Crystal record: YAl6BN8 (P3m1)

This crystal was built from InAl6BN8 (P3m1; itself made from AlN by substitution) by replacing In by Y.

Structure relaxed by HSE06 in our DFT code. Relaxed separately: r2SCAN (our DFT code) and the machine-learned potential PET-OMat-S.

Computing times, on virtual CPUs of a shared AMD EPYC server
Method | k-points | One run
HSE06 (our DFT code) | 10×10×1 | 69 s on 2 CPUs
HSE06 (VASP) | 5×5×1 | not given
r2SCAN (our DFT code) | 10×10×1 | 32 s on 1 CPU
TASK (GPAW) | 10×10×1 | not given
SCAN (GPAW) | 10×10×1 | not given
DD-r2SCANH (VASP) | 5×5×1 | not given
HSE06+BSE (VASP) | 9×9×1 | not given
PET-OMat-S | n/a | 1 s on 1 CPU
One run is the wall time to compute the 16-atom cell from scratch, at fixed geometry with those k-points, plus any analysis of its bands, orbitals and charges, which differs between methods. One run of DD-r2SCANH (VASP) leaves out the run for its permittivity. Semilocal runs correct the energies, forces and stresses of HSE06 (VASP) for a coarse k-mesh, and a single run's time leaves them out. The time of a method with +BSE in its name includes its semilocal bands and screening, but not the run whose gap it borrows.

A machine-learned potential finds that this structure, once disturbed, distorts and gains at least 110 meV per atom.

Property | HSE06 | r2SCAN | PET-OMat-S
Band gap (eV) | 3.80 | 3.04 | n/a
Formation energy (eV/atom) | −1.210 | −1.333 | −1.196
Volume per atom (Å³) | 10.65 | 10.70 | 10.92
Harmonic-mean electron mass (m_e) | 1.516 | 1.885 | n/a
Harmonic-mean hole mass (m_e) | 1.16 | 1.21 | n/a
Highest TO phonon at Γ (cm⁻¹) | n/a | n/a | 1108

In HSE06 the gap is direct. Excitons were added by the Bethe-Salpeter equation (HSE06+BSE, in VASP), on PBEsol bands moved rigidly to the gap of HSE06. In tests, such excitons' binding energies lay up to 35% above those of published calculations. The ions are held still. In a polar crystal their screening weakens the real binding, at times severalfold if it is well under 1 eV. The equation's k-mesh and limited bands can put its refractive index 5% off, or 10% near the absorption edge. HSE06's gap is often 1 to 3 eV too narrow in a wide-gap crystal, and about 1 eV in a thin film, which puts the excitons too low by as much, and an index up to 15% too high. In HSE06+BSE, the lowest direct exciton's binding energy is 0.44 eV, the lowest bright exciton's energy is 3.36 eV and the mean refractive index at 589 nm is 2.44. The binding energy counts from the smallest direct gap, and that exciton is bright.

At 0 K, PBEsol in our DFT code finds it unstable, with imaginary vibration at the zone centre (down to 34i cm⁻¹).

data_YAl6BN8
_symmetry_space_group_name_H-M 'P3m1'
_symmetry_Int_Tables_number 156
_cell_length_a 3.117
_cell_length_b 3.117
_cell_length_c 20.25
_cell_angle_alpha 90
_cell_angle_beta 90
_cell_angle_gamma 120
loop_
_atom_site_label
_atom_site_fract_x
_atom_site_fract_y
_atom_site_fract_z
B1 0.3333 0.6667 0.8837
N1 0.3333 0.6667 0.2004
N2 0 0 0.0775
N3 0.3333 0.6667 0.489
N4 0 0 0.322
N5 0.3333 0.6667 0.7356
N6 0 0 0.6131
N7 0.3333 0.6667 0.9576
N8 0 0 0.8591
Al1 0.3333 0.6667 0.1071
Al2 0 0 0.2296
Al3 0 0 0.5198
Al4 0.3333 0.6667 0.6422
Al5 0 0 0.7649
Al6 0 0 0.984
Y1 0.3333 0.6667 0.3744